Monoclinic Cu2SiSTeSe from first principles

This crystal was modelled from Cu2SnSSe2 (Cmc21) by replacing 50% of the Se by Te in an ordered pattern, then replacing Sn by Si.

Structure relaxed by r2SCAN in our DFT code. Also run on that structure: the hybrid HSE06 (VASP). Relaxed separately: PBEsol (our DFT code) and the machine-learned potential PET-MAD-S 1.6.

Computing times, on virtual CPUs of a shared Intel Xeon server
Method | k-points | One run
r2SCAN (our DFT code) | 5×5×5 | 3.3 min on 2 CPUs
PBEsol (our DFT code) | 5×5×5 | 4 min on 1 CPU
HSE06 (VASP) | 3×3×3 | not given
PET-MAD-S 1.6 | n/a | under 1 s on 1 CPU
One run is the wall time to compute the 12-atom cell from scratch, at fixed geometry with those k-points, plus any analysis of its bands, orbitals and charges, which differs between methods.

Spin-orbit coupling is left out of the properties listed below, though the crystal holds Te. The formation energy's elemental references include the S8 molecule.

Property | r2SCAN | HSE06 | PBEsol | PET-MAD-S 1.6
Band gap (eV) | 0.85 | 1.48 | 0.57 | n/a
Formation energy (eV/atom) | −0.296 | n/a | −0.232 | −0.304
Volume per atom (Å³) | 21.11 | n/a | 20.60 | 21.12
Bulk modulus (GPa) | n/a | n/a | 74 | 67
Harmonic-mean electron mass (m_e) | 0.540 | n/a | n/a | n/a
Harmonic-mean hole mass (m_e) | 0.61 | n/a | 0.55 | n/a

In r2SCAN the gap is indirect; the valence edge is mainly Cu d and Te p.

At 0 K, r2SCAN finds no imaginary vibration at the zone centre.

The crystal is monoclinic (P21). Its primitive cell in extended XYZ format, in Å:
12
Lattice="5.8802 -3.3134 0 5.9374 3.413 0 0 0 6.3727" pbc="T T T"
S 5.901 1.068 0.902
S 5.917 -0.969 4.088
Cu 7.632 2.319 0.109
Cu 4.186 -2.22 3.295
Cu 4.133 2.114 6.296
Cu 7.685 -2.014 3.109
Te 7.857 2.287 3.956
Te 3.96 -2.188 0.769
Se 3.976 2.164 3.903
Se 7.842 -2.064 0.717
Si 5.834 1.077 3.216
Si 5.983 -0.977 0.03

Si has 2 S at 2.23 to 2.32, 1 Se at 2.26 and 1 Te at 2.47 Å.